Relaxed structures: Hf2TiN3

Biaxial strain was applied to Hf2TiN3 in the (0001) plane. Positive strain is tensile. Indices refer to the conventional cell of the ordered crystal (P-3m1). On the cubic axes of the simpler crystal in which Ti and Hf aren't told apart, (0001) is of the type {111}. The atoms and the rest of the lattice relaxed, so that the only stress is the imposed one.

Hf2TiN3 (P-3m1), -1.5% biaxial strain in the (0001) plane, relaxed in PBEsol (Quantum ESPRESSO):
{"group": "P-3m1", "cell": {"a": 3.082, "c": 7.688}, "sites": [["Hf", "2d", "1/3", "2/3", 0.3253], ["N", "1b", 0, 0, 0.5], ["N", "2d", "1/3", "2/3", 0.8441], ["Ti", "1a", 0, 0, 0]]}

Hf2TiN3 (P-3m1), -3% biaxial strain in the (0001) plane, relaxed in PBEsol (Quantum ESPRESSO):
{"group": "P-3m1", "cell": {"a": 3.035, "c": 7.789}, "sites": [["Hf", "2d", "1/3", "2/3", 0.3258], ["N", "1b", 0, 0, 0.5], ["N", "2d", "1/3", "2/3", 0.8451], ["Ti", "1a", 0, 0, 0]]}

Hf2TiN3 (P-3m1), -4.5% biaxial strain in the (0001) plane, relaxed in PBEsol (Quantum ESPRESSO):
{"group": "P-3m1", "cell": {"a": 2.988, "c": 7.892}, "sites": [["Hf", "2d", "1/3", "2/3", 0.3261], ["N", "1b", 0, 0, 0.5], ["N", "2d", "1/3", "2/3", 0.8461], ["Ti", "1a", 0, 0, 0]]}

Hf2TiN3 (P-3m1), -4.5% biaxial strain in the (0001) plane, other dimensions held, relaxed in PBEsol (Quantum ESPRESSO):
{"group": "P-3m1", "cell": {"a": 2.988, "c": 7.587}, "sites": [["Hf", "2d", "1/3", "2/3", 0.3255], ["N", "1b", 0, 0, 0.5], ["N", "2d", "1/3", "2/3", 0.8466], ["Ti", "1a", 0, 0, 0]]}
